Hexagonal Sr3CoC3P3 from first principles

This crystal was modelled from Sr3CoC3N3 (P63/m) by replacing N by P.

The geometry is from HSE06 (our DFT code, 420 eV cutoff) under symmetry constraints. Single-point runs followed with G0W0@PBEsol (VASP).

Computing times, on virtual CPUs of a shared AMD EPYC server
Method | k-points | One run
HSE06 (our DFT code) | 3×3×4 | 98 s on 4 CPUs
r2SCAN (our DFT code) | 3×3×4 | 60 s on 1 CPU
r2SCAN+rVV10 (our DFT code) | 3×3×4 | 81 s on 4 CPUs
r2SCAN50 (our DFT code) | 2×2×3 | 2.1 min on 2 CPUs
G0W0@PBEsol (VASP) | 2×2×2 | not given
evGW0@PBEsol (VASP) | 1×1×2 | not given
One run is the wall time to compute the 20-atom cell from scratch, at fixed geometry with those k-points, plus any analysis of its bands, orbitals and charges, which differs between methods. Semilocal runs correct the energies, forces and stresses of r2SCAN50 (our DFT code) for a coarse k-mesh, and a single run's time leaves them out.

The G0W0@PBEsol gap is rough, as its basis and k-mesh aren't fully converged. The properties listed below are for a state with no moment on Co. The formation energy's elemental references include diamond-cubic C and orthorhombic P.

The crystal is hexagonal (P63/m). Its primitive cell in extended XYZ format, in Å:
20
Lattice="9.4617 0 0 -4.7309 8.1941 0 0 0 5.8919" pbc="T T T"
C -1.701 5.657 1.473
C 6.432 2.537 4.419
C 3.712 1.356 4.419
C 1.019 6.839 1.473
C 0.682 3.893 1.473
C 4.049 4.301 4.419
P -3.339 5.981 1.473
P 8.069 2.213 4.419
P 2.613 0.099 4.419
P 2.118 8.095 1.473
P 1.22 2.312 1.473
P 3.51 5.882 4.419
Co 0 5.463 1.473
Co 4.731 2.731 4.419
Sr 3.486 0.286 1.473
Sr 1.245 7.908 4.419
Sr 1.495 3.162 4.419
Sr 3.236 5.032 1.473
Sr 7.471 2.876 1.473
Sr -2.74 5.318 4.419

Property | Method and value
Band gap (eV) | HSE06 gives 0.58, G0W0@PBEsol gives 0.81
Formation energy (eV/atom) | HSE06 gives −0.136
Volume per atom (Å³) | HSE06 gives 22.84
Harmonic-mean electron mass (m_e) | HSE06 gives 0.501

The self-consistent evGW0@PBEsol in the program VASP gives a band gap of 0.88 eV. r2SCAN50 typically makes a semiconductor's gap 2.2 eV too wide. The hybrid r2SCAN50 in our DFT code disagrees on the band gap, giving 2.19 eV. r2SCAN in our DFT code disagrees on the formation energy, giving −0.326 eV/atom. PBEsol+DMFT in the program w2dynamics has no result, as its self-consistent loop didn't settle.